Relaxed structures: Mo4SSe3Te4

One point defect at a time was put into Mo4SSe3Te4: Se vacancy (site 1 of 3); Se vacancy (site 3 of 3). The perfect cell has 24 atoms. Its lattice was held, and the atoms relaxed.

Mo4SSe3Te4 (Pm), relaxed in rev-vdW-DF2 (VASP):
{"group": "Pm", "cell": {"a": 5.889, "b": 3.4, "c": 13.5, "beta": 90.02}, "sites": [["Mo", "1a", 0.3338, 0, 0.2665], ["Mo", "1a", 0.6711, 0, 0.7315], ["Mo", "1b", 0.1617, 0.5, 0.7313], ["Mo", "1b", 0.8334, 0.5, 0.2662], ["S", "1b", 0.8327, 0.5, 0.623], ["Se", "1a", 0.3334, 0, 0.6109], ["Se", "1a", 0.6676, 0, 0.3872], ["Se", "1b", 0.1664, 0.5, 0.387], ["Te", "1a", 0.3336, 0, 0.8693], ["Te", "1a", 0.6665, 0, 0.1272], ["Te", "1b", 0.1671, 0.5, 0.1272], ["Te", "1b", 0.8327, 0.5, 0.8728]]}

Mo4SSe3Te4 (Pm), relaxed in LDA (CP2K):
{"group": "Pm", "cell": {"a": 5.838, "b": 3.37, "c": 13.306, "beta": 90.02}, "sites": [["Mo", "1a", 0.3338, 0, 0.2683], ["Mo", "1a", 0.6715, 0, 0.7297], ["Mo", "1b", 0.1613, 0.5, 0.7294], ["Mo", "1b", 0.8333, 0.5, 0.268], ["S", "1b", 0.8326, 0.5, 0.6211], ["Se", "1a", 0.3334, 0, 0.6091], ["Se", "1a", 0.6677, 0, 0.389], ["Se", "1b", 0.1663, 0.5, 0.3888], ["Te", "1a", 0.3336, 0, 0.8684], ["Te", "1a", 0.6665, 0, 0.1279], ["Te", "1b", 0.1671, 0.5, 0.128], ["Te", "1b", 0.8328, 0.5, 0.8723]]}

A neutral Se vacancy (site 1 of 3) in Mo4SSe3Te4 (Pm), 24-atom cell, relaxed in r2SCAN+rVV10 (VASP):
23
Lattice="-5.902 3.4076 -0.0009 5.902 3.4076 0.0009 -0.0021 3.4076 -13.613" pbc="T T T"
Te -0.972 5.111 -11.825
Te -3.92 6.815 -11.776
Te 1.98 6.815 -11.774
Te -0.972 8.52 -11.825
Mo 0.968 5.111 -9.928
Mo -1.926 6.815 -9.937
Mo 3.974 6.815 -9.935
Mo 0.968 8.52 -9.928
S -0.974 5.112 -8.483
S 4.928 5.111 -8.482
Se 1.988 3.408 -8.319
Se 1.981 6.815 -8.319
Se -1.987 3.408 -5.251
Se -4.935 5.105 -5.248
Se 0.968 5.118 -5.247
Mo -3.95 3.408 -3.656
Mo -1.024 1.663 -3.644
Mo 1.997 3.408 -3.644
Mo -1.024 5.152 -3.644
Te 0.954 1.727 -1.811
Te -1.956 3.408 -1.812
Te 3.917 3.408 -1.786
Te 0.954 5.088 -1.811

A neutral Se vacancy (site 1 of 3) in Mo4SSe3Te4 (Pm), 24-atom cell, relaxed in rev-vdW-DF2 (VASP):
23
Lattice="-5.8891 3.4004 -0.0009 5.8891 3.4004 0.0009 -0.0019 3.4004 -13.5003" pbc="T T T"
Te -0.97 5.1 -11.772
Te -0.97 8.501 -11.772
Te -3.91 6.801 -11.723
Te 1.977 6.801 -11.721
Mo 0.968 5.099 -9.857
Mo -1.92 6.801 -9.863
Mo 3.967 6.801 -9.863
Mo 0.968 8.502 -9.857
S -0.97 5.1 -8.399
S 4.919 5.101 -8.398
Se 1.985 3.4 -8.231
Se 1.978 6.801 -8.232
Se -1.981 3.4 -5.227
Se -4.926 5.096 -5.224
Se 0.963 5.105 -5.223
Mo -1.027 1.654 -3.603
Mo -3.942 3.4 -3.619
Mo 1.997 3.4 -3.603
Mo -1.027 5.147 -3.603
Te 0.952 1.721 -1.756
Te -1.955 3.4 -1.756
Te 0.952 5.079 -1.756
Te 3.907 3.4 -1.716

A neutral Se vacancy (site 1 of 3) in Mo4SSe3Te4 (Pm), 24-atom cell, relaxed in LDA (CP2K):
23
Lattice="-5.8381 3.3704 -0.0011 5.8381 3.3704 0.0011 -0.0025 3.3704 -13.3056" pbc="T T T"
Te -0.96 5.055 -11.596
Te -0.96 8.426 -11.596
Te -3.874 6.741 -11.542
Te 1.961 6.741 -11.542
Mo 0.959 5.055 -9.691
Mo -1.9 6.741 -9.694
Mo 3.935 6.741 -9.697
Mo 0.959 8.427 -9.691
S -0.96 5.052 -8.255
S 4.878 5.059 -8.254
Se 1.966 3.37 -8.089
Se 1.963 6.741 -8.088
Se -1.966 3.37 -5.177
Se -4.885 5.051 -5.173
Se 0.953 5.06 -5.171
Mo -1.017 1.646 -3.578
Mo -3.909 3.37 -3.593
Mo 1.971 3.37 -3.578
Mo -1.017 5.094 -3.578
Te 0.942 1.706 -1.741
Te -1.94 3.37 -1.74
Te 3.871 3.37 -1.711
Te 0.942 5.035 -1.741

A neutral Se vacancy (site 3 of 3) in Mo4SSe3Te4 (Pm), 24-atom cell, spin-polarized, relaxed in r2SCAN+rVV10 (VASP):
23
Lattice="-5.902 3.4076 -0.0009 5.902 3.4076 0.0009 -0.0021 3.4076 -13.613" pbc="T T T"
Te -0.968 5.131 -11.807
Te -0.968 8.5 -11.807
Te -3.92 6.815 -11.72
Te 1.945 6.815 -11.747
Mo 0.952 5.085 -9.916
Mo -1.935 6.815 -9.921
Mo 3.969 6.815 -9.926
Mo 0.952 8.546 -9.916
S -0.987 5.1 -8.489
S 4.915 5.123 -8.489
Se 1.978 6.815 -8.337
Se -1.969 3.408 -5.278
Se -4.924 5.114 -5.275
Se 0.978 5.109 -5.274
Se -1.972 6.815 -5.278
Mo -0.989 1.704 -3.663
Mo -3.938 3.408 -3.666
Mo 1.963 3.408 -3.662
Mo -0.989 5.112 -3.663
Te 0.98 1.703 -1.8
Te -1.973 3.408 -1.803
Te 3.93 3.408 -1.801
Te 0.98 5.113 -1.8

A neutral Se vacancy (site 3 of 3) in Mo4SSe3Te4 (Pm), 24-atom cell, spin-polarized, relaxed in rev-vdW-DF2 (VASP):
23
Lattice="-5.8891 3.4004 -0.0009 5.8891 3.4004 0.0009 -0.0019 3.4004 -13.5003" pbc="T T T"
Te -0.968 5.12 -11.75
Te -3.914 6.801 -11.681
Te 1.943 6.801 -11.692
Te -0.968 8.481 -11.75
Mo 3.961 6.801 -9.851
Mo 0.954 5.071 -9.846
Mo -1.941 6.801 -9.847
Mo 0.954 8.53 -9.846
S -0.984 5.091 -8.407
S 4.905 5.111 -8.406
Se 1.975 6.801 -8.249
Se -1.964 3.4 -5.251
Se -1.967 6.801 -5.252
Se -4.913 5.103 -5.248
Se 0.976 5.098 -5.247
Mo -0.986 1.7 -3.619
Mo -3.93 3.4 -3.622
Mo 1.959 3.4 -3.619
Mo -0.986 5.101 -3.619
Te 0.978 1.699 -1.738
Te -1.968 3.4 -1.74
Te 3.921 3.4 -1.739
Te 0.978 5.102 -1.738

A neutral Se vacancy (site 3 of 3) in Mo4SSe3Te4 (Pm), 24-atom cell, spin-polarized, relaxed in LDA (CP2K):
23
Lattice="-5.8381 3.3704 -0.0011 5.8381 3.3704 0.0011 -0.0025 3.3704 -13.3056" pbc="T T T"
Te -0.959 5.073 -11.578
Te -0.959 8.409 -11.578
Te -3.879 6.741 -11.487
Te 1.927 6.741 -11.514
Mo 0.939 5.033 -9.678
Mo -1.911 6.741 -9.68
Mo 3.929 6.741 -9.682
Mo 0.939 8.449 -9.678
S -0.977 5.045 -8.261
S 4.861 5.066 -8.26
Se 1.958 6.741 -8.105
Se -1.948 3.37 -5.2
Se -4.873 5.055 -5.195
Se 0.965 5.056 -5.194
Se -1.948 6.741 -5.199
Mo -0.978 1.685 -3.589
Mo -3.896 3.37 -3.592
Mo 1.942 3.37 -3.591
Mo -0.978 5.056 -3.589
Te 0.97 1.684 -1.722
Te -1.952 3.37 -1.723
Te 3.886 3.37 -1.723
Te 0.97 5.056 -1.722
